Relaxed structures: TiNbGaC

In TiNbGaC, every Ga atom was replaced by Si, Ge or Sn. Each began in the structure of TiNbGaC, and the atoms and the lattice relaxed within its symmetry.

TiNbGaC (P-3m1), relaxed in LDA (GPAW):
{"group": "P-3m1", "cell": {"a": 3.056, "c": 13.288}, "sites": [["C", "1a", 0, 0, 0], ["C", "1b", 0, 0, 0.5], ["Ga", "2d", "1/3", "2/3", 0.756], ["Nb", "2d", "1/3", "2/3", 0.4086], ["Ti", "2d", "1/3", "2/3", 0.0845]]}

TiNbGaC (P-3m1), relaxed in SCAN+rVV10 (VASP):
{"group": "P-3m1", "cell": {"a": 3.089, "c": 13.43}, "sites": [["C", "1a", 0, 0, 0], ["C", "1b", 0, 0, 0.5], ["Ga", "2d", "1/3", "2/3", 0.7546], ["Nb", "2d", "1/3", "2/3", 0.4082], ["Ti", "2d", "1/3", "2/3", 0.085]]}

TiNbGaC (P-3m1), relaxed in r2SCAN+rVV10 (our DFT code):
{"group": "P-3m1", "cell": {"a": 3.091, "c": 13.478}, "sites": [["C", "1a", 0, 0, 0], ["C", "1b", 0, 0, 0.5], ["Ga", "2d", "1/3", "2/3", 0.7559], ["Nb", "2d", "1/3", "2/3", 0.4082], ["Ti", "2d", "1/3", "2/3", 0.0844]]}

TiNbGaC (P-3m1), relaxed in HSE06 (our DFT code):
{"group": "P-3m1", "cell": {"a": 3.079, "c": 13.539}, "sites": [["C", "1a", 0, 0, 0], ["C", "1b", 0, 0, 0.5], ["Ga", "2d", "1/3", "2/3", 0.7552], ["Nb", "2d", "1/3", "2/3", 0.409], ["Ti", "2d", "1/3", "2/3", 0.0834]]}

TiNbGaC (P-3m1), relaxed in optB88-vdW (CP2K):
{"group": "P-3m1", "cell": {"a": 3.125, "c": 13.566}, "sites": [["C", "1a", 0, 0, 0], ["C", "1b", 0, 0, 0.5], ["Ga", "2d", "1/3", "2/3", 0.7561], ["Nb", "2d", "1/3", "2/3", 0.4087], ["Ti", "2d", "1/3", "2/3", 0.0837]]}

TiNbSiC (P-3m1), relaxed in PBEsol (our DFT code):
{"group": "P-3m1", "cell": {"a": 3.086, "c": 12.737}, "sites": [["C", "1a", 0, 0, 0], ["C", "1b", 0, 0, 0.5], ["Nb", "2d", "1/3", "2/3", 0.403], ["Si", "2d", "1/3", "2/3", 0.755], ["Ti", "2d", "1/3", "2/3", 0.0904]]}

TiNbSiC (P-3m1), relaxed in r2SCAN+rVV10 (our DFT code):
{"group": "P-3m1", "cell": {"a": 3.106, "c": 12.761}, "sites": [["C", "1a", 0, 0, 0], ["C", "1b", 0, 0, 0.5], ["Nb", "2d", "1/3", "2/3", 0.4027], ["Si", "2d", "1/3", "2/3", 0.7548], ["Ti", "2d", "1/3", "2/3", 0.091]]}

TiNbSiC (P-3m1), relaxed in HSE06 (our DFT code):
{"group": "P-3m1", "cell": {"a": 3.09, "c": 12.757}, "sites": [["C", "1a", 0, 0, 0], ["C", "1b", 0, 0, 0.5], ["Nb", "2d", "1/3", "2/3", 0.4038], ["Si", "2d", "1/3", "2/3", 0.7545], ["Ti", "2d", "1/3", "2/3", 0.0905]]}

TiNbGeC (P-3m1), relaxed in PBEsol (our DFT code):
{"group": "P-3m1", "cell": {"a": 3.121, "c": 12.856}, "sites": [["C", "1a", 0, 0, 0], ["C", "1b", 0, 0, 0.5], ["Ge", "2d", "1/3", "2/3", 0.7551], ["Nb", "2d", "1/3", "2/3", 0.4065], ["Ti", "2d", "1/3", "2/3", 0.0881]]}

TiNbGeC (P-3m1), relaxed in r2SCAN+rVV10 (our DFT code):
{"group": "P-3m1", "cell": {"a": 3.145, "c": 12.842}, "sites": [["C", "1a", 0, 0, 0], ["C", "1b", 0, 0, 0.5], ["Ge", "2d", "1/3", "2/3", 0.7548], ["Nb", "2d", "1/3", "2/3", 0.4061], ["Ti", "2d", "1/3", "2/3", 0.0887]]}

TiNbGeC (P-3m1), relaxed in HSE06 (our DFT code):
{"group": "P-3m1", "cell": {"a": 3.127, "c": 12.882}, "sites": [["C", "1a", 0, 0, 0], ["C", "1b", 0, 0, 0.5], ["Ge", "2d", "1/3", "2/3", 0.7543], ["Nb", "2d", "1/3", "2/3", 0.407], ["Ti", "2d", "1/3", "2/3", 0.0881]]}

TiNbSnC (P-3m1), relaxed in LDA (GPAW):
{"group": "P-3m1", "cell": {"a": 3.158, "c": 13.588}, "sites": [["C", "1a", 0, 0, 0], ["C", "1b", 0, 0, 0.5], ["Nb", "2d", "1/3", "2/3", 0.4151], ["Sn", "2d", "1/3", "2/3", 0.7545], ["Ti", "2d", "1/3", "2/3", 0.0799]]}

TiNbSnC (P-3m1), relaxed in SCAN+rVV10 (VASP):
{"group": "P-3m1", "cell": {"a": 3.201, "c": 13.701}, "sites": [["C", "1a", 0, 0, 0], ["C", "1b", 0, 0, 0.5], ["Nb", "2d", "1/3", "2/3", 0.4152], ["Sn", "2d", "1/3", "2/3", 0.7541], ["Ti", "2d", "1/3", "2/3", 0.0801]]}

TiNbSnC (P-3m1), relaxed in r2SCAN+rVV10 (our DFT code):
{"group": "P-3m1", "cell": {"a": 3.203, "c": 13.759}, "sites": [["C", "1a", 0, 0, 0], ["C", "1b", 0, 0, 0.5], ["Nb", "2d", "1/3", "2/3", 0.4153], ["Sn", "2d", "1/3", "2/3", 0.7541], ["Ti", "2d", "1/3", "2/3", 0.0799]]}

TiNbSnC (P-3m1), relaxed in HSE06 (our DFT code):
{"group": "P-3m1", "cell": {"a": 3.194, "c": 13.739}, "sites": [["C", "1a", 0, 0, 0], ["C", "1b", 0, 0, 0.5], ["Nb", "2d", "1/3", "2/3", 0.4162], ["Sn", "2d", "1/3", "2/3", 0.7536], ["Ti", "2d", "1/3", "2/3", 0.0795]]}

TiNbSnC (P-3m1), relaxed in optB88-vdW (CP2K):
{"group": "P-3m1", "cell": {"a": 3.247, "c": 13.909}, "sites": [["C", "1a", 0, 0, 0], ["C", "1b", 0, 0, 0.5], ["Nb", "2d", "1/3", "2/3", 0.4161], ["Sn", "2d", "1/3", "2/3", 0.7547], ["Ti", "2d", "1/3", "2/3", 0.0783]]}

TiNbSnC (P-3m1), held on the lattice of TiNbGaC, relaxed in r2SCAN (our DFT code):
{"group": "P-3m1", "cell": {"a": 3.099, "c": 13.512}, "sites": [["C", "1a", 0, 0, 0], ["C", "1b", 0, 0, 0.5], ["Nb", "2d", "1/3", "2/3", 0.4123], ["Sn", "2d", "1/3", "2/3", 0.756], ["Ti", "2d", "1/3", "2/3", 0.0814]]}

TiNbSnC (P-3m1), held on the lattice of TiNbGaC, relaxed in PBEsol (our DFT code):
{"group": "P-3m1", "cell": {"a": 3.079, "c": 13.431}, "sites": [["C", "1a", 0, 0, 0], ["C", "1b", 0, 0, 0.5], ["Nb", "2d", "1/3", "2/3", 0.4123], ["Sn", "2d", "1/3", "2/3", 0.7562], ["Ti", "2d", "1/3", "2/3", 0.0814]]}

TiNbSnC (P-3m1), held on the lattice of TiNbGaC, relaxed in r2SCAN+rVV10 (our DFT code):
{"group": "P-3m1", "cell": {"a": 3.091, "c": 13.479}, "sites": [["C", "1a", 0, 0, 0], ["C", "1b", 0, 0, 0.5], ["Nb", "2d", "1/3", "2/3", 0.412], ["Sn", "2d", "1/3", "2/3", 0.7562], ["Ti", "2d", "1/3", "2/3", 0.0816]]}

TiNbSnC (P-3m1), held on the lattice of TiNbGaC, relaxed in HSE06 (our DFT code):
{"group": "P-3m1", "cell": {"a": 3.079, "c": 13.531}, "sites": [["C", "1a", 0, 0, 0], ["C", "1b", 0, 0, 0.5], ["Nb", "2d", "1/3", "2/3", 0.4125], ["Sn", "2d", "1/3", "2/3", 0.7554], ["Ti", "2d", "1/3", "2/3", 0.0815]]}
